Relaxed structures: W5Ge4Si6

In W5Ge4Si6, one Ge atom in 8 (site 4 of 4) was replaced by Zn, As or Sb. All runs used one cell of 30 atoms, in which the atoms and the lattice relaxed.

Zn substituting for Ge (site 4 of 4) in W5Ge4Si6 (P1), 1 in 8, relaxed in PBEsol:
30
Lattice="-0.0003 6.4743 0.0001 6.2879 1.6183 0.0537 0.0053 -3.2373 -10.2852" pbc="T T T"
W 0.061 0.023 -10.281
Si 2.109 1.584 -10.266
Ge 4.204 3.239 -10.243
Si 5.824 0.001 -8.253
Si 1.696 -0.004 -8.244
W 3.773 1.642 -8.17
Si 1.672 3.242 -8.237
Si 5.877 3.235 -8.186
W 3.771 4.832 -8.17
W 1.209 -1.616 -6.224
Ge 3.36 0 -6.181
W 1.22 1.615 -6.21
Si 5.485 1.612 -6.156
Ge 3.362 3.236 -6.176
Si 5.487 4.862 -6.155
Ge 0.801 0.002 -4.098
Ge 2.956 1.614 -4.054
Ge 0.802 3.234 -4.103
W 5.038 3.237 -4.053
Ge 2.954 4.859 -4.056
W 5.036 6.474 -4.044
Si 0.406 1.618 -1.971
Si 4.611 1.655 -1.998
W 2.49 3.236 -2.031
Si 4.608 4.818 -1.997
Si 0.415 4.856 -1.996
W 2.512 6.476 -2.007
Si 2.106 1.653 0.015
Zn 4.188 3.234 0.021
W 0.071 6.45 0.001

As substituting for Ge (site 4 of 4) in W5Ge4Si6 (P1), 1 in 8, relaxed in PBEsol:
30
Lattice="-0.0001 6.4918 0.0003 6.2948 1.6228 0.0356 0.035 -3.2463 -10.2806" pbc="T T T"
W 0.046 -3.236 -10.278
Si 2.077 -1.64 -10.261
W 0.051 -0.011 -10.279
Si 2.078 1.638 -10.261
Ge 4.227 3.245 -10.253
As 4.233 0.001 -10.242
W 3.803 -1.613 -8.224
Si 1.69 0.002 -8.22
Si 5.92 -0.002 -8.169
W 3.804 1.612 -8.224
Si 1.699 3.244 -8.22
Si 5.897 3.246 -8.198
W 1.242 -1.624 -6.216
Ge 3.381 -0.001 -6.188
W 1.238 1.625 -6.22
Si 5.51 1.626 -6.157
Ge 3.381 3.246 -6.189
Si 5.51 4.866 -6.156
Ge 0.824 -0.001 -4.107
Ge 2.972 1.625 -4.061
Ge 0.825 3.246 -4.103
W 5.063 3.245 -4.062
Ge 2.973 4.866 -4.059
W 5.065 6.492 -4.066
Si 4.652 1.605 -2.072
Si 4.653 4.885 -2.071
Si 0.443 1.624 -2.008
W 2.531 3.247 -1.988
Si 0.441 4.867 -1.998
W 2.524 6.49 -2

Sb substituting for Ge (site 4 of 4) in W5Ge4Si6 (P1), 1 in 8, relaxed in PBEsol:
30
Lattice="-0.0004 6.5253 0.0008 6.3276 1.6309 0.0363 0.0347 -3.2639 -10.3332" pbc="T T T"
Si 2.06 -1.674 -10.313
W 0.092 0.018 -10.326
Si 2.074 1.671 -10.312
W 0.076 3.241 -10.33
Ge 4.253 3.26 -10.295
Si 1.706 0.004 -8.25
Si 5.959 0 -8.189
W 3.821 1.652 -8.219
Si 1.709 3.257 -8.245
Si 5.93 3.26 -8.228
W 3.818 4.871 -8.219
W 1.244 -1.63 -6.247
Ge 3.399 -0.001 -6.216
W 1.244 1.63 -6.246
Si 5.541 1.64 -6.182
Ge 3.394 3.262 -6.195
Si 5.54 4.884 -6.185
Ge 0.828 0 -4.132
Ge 2.982 1.63 -4.086
Ge 0.819 3.261 -4.139
W 5.088 3.259 -4.076
Ge 2.984 4.894 -4.084
W 5.089 6.526 -4.1
Si 4.682 1.583 -2.121
Si 4.685 4.941 -2.122
Si 0.447 1.633 -2.024
W 2.504 3.262 -2.045
Si 0.451 4.892 -2.02
W 2.541 6.525 -2.012
Sb 4.209 3.264 0.014
